Relaxed structures: Ba3Nb2O8

In Ba3Nb2O8, one Ba atom in 12 (6-fold site) was replaced by Ca or Lu. All runs used one cell of 52 atoms, in which the atoms and the lattice relaxed.

Ba3Nb2O8 (R-3m), relaxed in vdW-DF3-opt2 (Quantum ESPRESSO):
{"group": "R-3m", "cell": {"a": 6.022, "c": 21.358}, "sites": [["Ba", "3a", 0, 0, 0], ["Ba", "6c", 0, 0, 0.1996], ["Nb", "6c", 0, 0, 0.4057], ["O", "6c", 0, 0, 0.3193], ["O", "18h", 0.0022, 0.5011, 0.7682]]}

Ca substituting for Ba (6-fold site) in Ba3Nb2O8 (R-3m), 1 in 12, relaxed in r2SCAN (our DFT code):
{"group": "R-3m", "cell": {"a": 12.107, "c": 21.09}, "sites": [["Ba", "6c", 0, 0, 0.1909], ["Ba", "9e", 0, 0.5, 0], ["Ba", "18h", 0.0078, 0.5039, 0.2007], ["Ca", "3a", 0, 0, 0], ["Nb", "6c", 0, 0, 0.4006], ["Nb", "18h", 0.0046, 0.5023, 0.4043], ["O", "6c", 0, 0, 0.3133], ["O", "18h", 0.0383, 0.5192, 0.3194], ["O", "18h", 0.0812, 0.1624, 0.9148], ["O", "18h", 0.0823, 0.1646, 0.433], ["O", "36i", 0.0018, 0.2528, 0.7717]]}

Ca substituting for Ba (6-fold site) in Ba3Nb2O8 (R-3m), 1 in 12, relaxed in PBEsol (our DFT code):
{"group": "R-3m", "cell": {"a": 12.003, "c": 20.908}, "sites": [["Ba", "6c", 0, 0, 0.1902], ["Ba", "9e", 0, 0.5, 0], ["Ba", "18h", 0.0084, 0.5042, 0.2006], ["Ca", "3a", 0, 0, 0], ["Nb", "6c", 0, 0, 0.4003], ["Nb", "18h", 0.0051, 0.5026, 0.4046], ["O", "6c", 0, 0, 0.3123], ["O", "18h", 0.04, 0.52, 0.3191], ["O", "18h", 0.0808, 0.1616, 0.9147], ["O", "18h", 0.0828, 0.1657, 0.4332], ["O", "36i", 0.0002, 0.252, 0.7721]]}

Ca substituting for Ba (6-fold site) in Ba3Nb2O8 (R-3m), 1 in 12, relaxed in vdW-DF3-opt2 (Quantum ESPRESSO):
{"group": "R-3m", "cell": {"a": 12.035, "c": 21.071}, "sites": [["Ba", "6c", 0, 0, 0.1909], ["Ba", "9e", 0, 0.5, 0], ["Ba", "18h", 0.0079, 0.5039, 0.201], ["Ca", "3a", 0, 0, 0], ["Nb", "6c", 0, 0, 0.4005], ["Nb", "18h", 0.0052, 0.5026, 0.4045], ["O", "6c", 0, 0, 0.3127], ["O", "18h", 0.0404, 0.5202, 0.3192], ["O", "18h", 0.0807, 0.1615, 0.9147], ["O", "18h", 0.0829, 0.1658, 0.4334], ["O", "36i", 0.0002, 0.2518, 0.7722]]}

Ca substituting for Ba (6-fold site) in Ba3Nb2O8 (R-3m), 1 in 12, relaxed in r2SCAN+D3(BJ) (our DFT code):
{"group": "R-3m", "cell": {"a": 12.037, "c": 21.055}, "sites": [["Ba", "6c", 0, 0, 0.1907], ["Ba", "9e", 0, 0.5, 0], ["Ba", "18h", 0.0078, 0.5039, 0.2008], ["Ca", "3a", 0, 0, 0], ["Nb", "6c", 0, 0, 0.4004], ["Nb", "18h", 0.0049, 0.5025, 0.4043], ["O", "6c", 0, 0, 0.3129], ["O", "18h", 0.0396, 0.5198, 0.3193], ["O", "18h", 0.081, 0.162, 0.915], ["O", "18h", 0.0825, 0.1651, 0.4332], ["O", "36i", 0.0011, 0.2524, 0.772]]}

Ca substituting for Ba (6-fold site) in Ba3Nb2O8 (R-3m), 1 in 12, relaxed in HSE06 (our DFT code):
{"group": "R-3m", "cell": {"a": 12.168, "c": 20.959}, "sites": [["Ba", "6c", 0, 0, 0.1909], ["Ba", "9e", 0, 0.5, 0], ["Ba", "18h", 0.0074, 0.5037, 0.1998], ["Ca", "3a", 0, 0, 0], ["Nb", "6c", 0, 0, 0.4009], ["Nb", "18h", 0.0035, 0.5018, 0.4042], ["O", "6c", 0, 0, 0.3138], ["O", "18h", 0.0339, 0.5169, 0.3191], ["O", "18h", 0.0817, 0.1635, 0.9142], ["O", "18h", 0.0818, 0.1635, 0.4327], ["O", "36i", 0.0032, 0.2536, 0.771]]}

Lu substituting for Ba (6-fold site) in Ba3Nb2O8 (R-3m), 1 in 12, spin-polarized, relaxed in r2SCAN (our DFT code):
{"group": "R-3m", "cell": {"a": 12.113, "c": 20.972}, "sites": [["Ba", "6c", 0, 0, 0.1894], ["Ba", "9e", 0, 0.5, 0], ["Ba", "18h", 0.0125, 0.5062, 0.2004], ["Lu", "3a", 0, 0, 0], ["Nb", "6c", 0, 0, 0.3984], ["Nb", "18h", 0.0051, 0.5026, 0.4026], ["O", "6c", 0, 0, 0.3104], ["O", "18h", 0.0508, 0.5254, 0.3189], ["O", "18h", 0.0792, 0.1585, 0.9249], ["O", "18h", 0.0819, 0.1638, 0.4326], ["O", "36i", 0.0036, 0.254, 0.7727]]}

Lu substituting for Ba (6-fold site) in Ba3Nb2O8 (R-3m), 1 in 12, spin-polarized, relaxed in PBEsol (our DFT code):
{"group": "R-3m", "cell": {"a": 12.013, "c": 20.794}, "sites": [["Ba", "6c", 0, 0, 0.1884], ["Ba", "9e", 0, 0.5, 0], ["Ba", "18h", 0.0133, 0.5067, 0.2004], ["Lu", "3a", 0, 0, 0], ["Nb", "6c", 0, 0, 0.3979], ["Nb", "18h", 0.0056, 0.5028, 0.403], ["O", "6c", 0, 0, 0.3093], ["O", "18h", 0.0526, 0.5263, 0.3187], ["O", "18h", 0.079, 0.158, 0.9241], ["O", "18h", 0.0824, 0.1647, 0.4327], ["O", "36i", 0.0021, 0.2531, 0.7731]]}

Lu substituting for Ba (6-fold site) in Ba3Nb2O8 (R-3m), 1 in 12, spin-polarized, relaxed in r2SCAN+D3(BJ) (our DFT code):
{"group": "R-3m", "cell": {"a": 12.044, "c": 20.938}, "sites": [["Ba", "6c", 0, 0, 0.1893], ["Ba", "9e", 0, 0.5, 0], ["Ba", "18h", 0.012, 0.506, 0.2006], ["Lu", "3a", 0, 0, 0], ["Nb", "6c", 0, 0, 0.3984], ["Nb", "18h", 0.0057, 0.5028, 0.4027], ["O", "6c", 0, 0, 0.3103], ["O", "18h", 0.0519, 0.526, 0.3189], ["O", "18h", 0.0791, 0.1582, 0.9247], ["O", "18h", 0.0821, 0.1643, 0.4328], ["O", "36i", 0.0028, 0.253, 0.773]]}
